AuAg4 (Immm)

The starting structure is a calculated one from the Alexandria database (agm003194883).

We optimised the atoms and lattice with plane-wave r2SCAN in our DFT code, keeping the symmetry. For comparison we relaxed it with PBEsol (our DFT code), the machine-learned potential MACE-MPA-0 and SCAN+rVV10 (VASP).

Computing times, on virtual CPUs of a shared AMD EPYC server
Method | k-points | One run
r2SCAN (our DFT code) | 13×13×13 | 2.4 min on 1 CPU
r2SCAN (VASP) | 13×13×13 | not given
PBEsol (our DFT code) | 13×13×13 | 80 s on 1 CPU
SCAN+rVV10 (VASP) | 13×13×13 | not given
r2SCAN+SOC (our DFT code) | 13×13×13 | 73 s on 4 CPUs
HSE06 (our DFT code) | 11×11×11 | 34 s on 16 CPUs
HISS (our DFT code) | 11×11×11 | 52 s on 16 CPUs
MACE-MPA-0 | n/a | under 1 s on 1 CPU
One run is the wall time to compute the 5-atom cell from scratch, at fixed geometry with those k-points, plus any analysis of its bands, orbitals and charges, which differs between methods.

SCAN+rVV10 is the meta-GGA SCAN with nonlocal correlation for dispersion forces. The density of states is a broadened average over interpolated bands, and can be 20% or more from the value at the Fermi level itself.

Property | r2SCAN | PBEsol | MACE-MPA-0 | SCAN+rVV10
Formation energy (eV/atom) | −0.042 | −0.032 | −0.030 | −0.050
Volume per atom (Å³) | 17.31 | 16.70 | 17.98 | 16.82
Bulk modulus (GPa) | n/a | 130 | 90 | n/a
Density of states at E_F (states/eV per atom) | 0.24 | 0.24 | n/a | 0.23
Shear modulus (GPa) | n/a | 35 | 27 | n/a
Debye temperature from elasticity (K) | n/a | 221 | 194 | n/a
Highest phonon at Γ (cm⁻¹) | 152 | 166 | 137 | n/a

It has no band gap in r2SCAN. It has none in HSE06 or HISS either.

A sample of this composition has been made, with a cell that fits Fm-3m (McKeehan, 1922).

At 0 K, r2SCAN finds no imaginary vibration at the zone centre.

data_AuAg4
_symmetry_space_group_name_H-M 'Immm'
_symmetry_Int_Tables_number 71
_cell_length_a 2.879
_cell_length_b 4.137
_cell_length_c 14.536
_cell_angle_alpha 90
_cell_angle_beta 90
_cell_angle_gamma 90
loop_
_atom_site_label
_atom_site_fract_x
_atom_site_fract_y
_atom_site_fract_z
Ag1 0 0 0.2004
Ag2 0 0 0.3994
Au1 0 0 0